Relaxed structures: VHfTaC3

Biaxial strain was applied to VHfTaC3 in the (0001) plane. Positive strain is tensile. The atoms and the rest of the lattice relaxed, so that the only stress is the imposed one.

VHfTaC3 (P3m1), +0.5% biaxial strain in the (0001) plane, relaxed in PBE (VASP):
{"group": "P3m1", "cell": {"a": 3.167, "c": 30.361}, "sites": [["C", "1a", 0, 0, 0.1288], ["C", "1a", 0, 0, 0.3722], ["C", "1a", 0, 0, 0.6222], ["C", "1a", 0, 0, 0.8722], ["C", "1b", "1/3", "2/3", 0.2123], ["C", "1b", "1/3", "2/3", 0.4622], ["C", "1b", "1/3", "2/3", 0.712], ["C", "1b", "1/3", "2/3", 0.9623], ["C", "1c", "2/3", "1/3", 0.0385], ["C", "1c", "2/3", "1/3", 0.2886], ["C", "1c", "2/3", "1/3", 0.5382], ["C", "1c", "2/3", "1/3", 0.7883], ["Hf", "1b", "1/3", "2/3", 0.0821], ["Hf", "1c", "2/3", "1/3", 0.4188], ["Hf", "1c", "2/3", "1/3", 0.6687], ["Hf", "1c", "2/3", "1/3", 0.9187], ["Ta", "1b", "1/3", "2/3", 0.3291], ["Ta", "1b", "1/3", "2/3", 0.579], ["Ta", "1b", "1/3", "2/3", 0.8292], ["Ta", "1c", "2/3", "1/3", 0.1716], ["V", "1a", 0, 0, 0.0006], ["V", "1a", 0, 0, 0.2507], ["V", "1a", 0, 0, 0.5008], ["V", "1a", 0, 0, 0.7508]]}

VHfTaC3 (P3m1), +1% biaxial strain in the (0001) plane, relaxed in PBE (VASP):
{"group": "P3m1", "cell": {"a": 3.183, "c": 30.271}, "sites": [["C", "1a", 0, 0, 0.1289], ["C", "1a", 0, 0, 0.3722], ["C", "1a", 0, 0, 0.6222], ["C", "1a", 0, 0, 0.8722], ["C", "1b", "1/3", "2/3", 0.2122], ["C", "1b", "1/3", "2/3", 0.4621], ["C", "1b", "1/3", "2/3", 0.712], ["C", "1b", "1/3", "2/3", 0.9623], ["C", "1c", "2/3", "1/3", 0.0386], ["C", "1c", "2/3", "1/3", 0.2886], ["C", "1c", "2/3", "1/3", 0.5383], ["C", "1c", "2/3", "1/3", 0.7883], ["Hf", "1b", "1/3", "2/3", 0.0821], ["Hf", "1c", "2/3", "1/3", 0.4188], ["Hf", "1c", "2/3", "1/3", 0.6687], ["Hf", "1c", "2/3", "1/3", 0.9188], ["Ta", "1b", "1/3", "2/3", 0.329], ["Ta", "1b", "1/3", "2/3", 0.5789], ["Ta", "1b", "1/3", "2/3", 0.8291], ["Ta", "1c", "2/3", "1/3", 0.1717], ["V", "1a", 0, 0, 0.0006], ["V", "1a", 0, 0, 0.2507], ["V", "1a", 0, 0, 0.5007], ["V", "1a", 0, 0, 0.7508]]}

VHfTaC3 (P3m1), +1.5% biaxial strain in the (0001) plane, relaxed in PBE (VASP):
{"group": "P3m1", "cell": {"a": 3.198, "c": 30.187}, "sites": [["C", "1a", 0, 0, 0.129], ["C", "1a", 0, 0, 0.3721], ["C", "1a", 0, 0, 0.6221], ["C", "1a", 0, 0, 0.8721], ["C", "1b", "1/3", "2/3", 0.2122], ["C", "1b", "1/3", "2/3", 0.462], ["C", "1b", "1/3", "2/3", 0.7119], ["C", "1b", "1/3", "2/3", 0.9622], ["C", "1c", "2/3", "1/3", 0.0387], ["C", "1c", "2/3", "1/3", 0.2887], ["C", "1c", "2/3", "1/3", 0.5383], ["C", "1c", "2/3", "1/3", 0.7884], ["Hf", "1b", "1/3", "2/3", 0.0822], ["Hf", "1c", "2/3", "1/3", 0.4188], ["Hf", "1c", "2/3", "1/3", 0.6687], ["Hf", "1c", "2/3", "1/3", 0.9188], ["Ta", "1b", "1/3", "2/3", 0.3289], ["Ta", "1b", "1/3", "2/3", 0.5789], ["Ta", "1b", "1/3", "2/3", 0.8291], ["Ta", "1c", "2/3", "1/3", 0.1718], ["V", "1a", 0, 0, 0.0007], ["V", "1a", 0, 0, 0.2507], ["V", "1a", 0, 0, 0.5007], ["V", "1a", 0, 0, 0.7508]]}

VHfTaC3 (P3m1), +1.5% biaxial strain in the (0001) plane, other dimensions held, relaxed in PBE (VASP):
{"group": "P3m1", "cell": {"a": 3.198, "c": 30.456}, "sites": [["C", "1a", 0, 0, 0.129], ["C", "1a", 0, 0, 0.3721], ["C", "1a", 0, 0, 0.6221], ["C", "1a", 0, 0, 0.8721], ["C", "1b", "1/3", "2/3", 0.2121], ["C", "1b", "1/3", "2/3", 0.462], ["C", "1b", "1/3", "2/3", 0.7119], ["C", "1b", "1/3", "2/3", 0.9622], ["C", "1c", "2/3", "1/3", 0.0387], ["C", "1c", "2/3", "1/3", 0.2888], ["C", "1c", "2/3", "1/3", 0.5384], ["C", "1c", "2/3", "1/3", 0.7884], ["Hf", "1b", "1/3", "2/3", 0.0822], ["Hf", "1c", "2/3", "1/3", 0.4188], ["Hf", "1c", "2/3", "1/3", 0.6687], ["Hf", "1c", "2/3", "1/3", 0.9187], ["Ta", "1b", "1/3", "2/3", 0.3289], ["Ta", "1b", "1/3", "2/3", 0.5789], ["Ta", "1b", "1/3", "2/3", 0.8291], ["Ta", "1c", "2/3", "1/3", 0.1718], ["V", "1a", 0, 0, 0.0006], ["V", "1a", 0, 0, 0.2507], ["V", "1a", 0, 0, 0.5008], ["V", "1a", 0, 0, 0.7508]]}
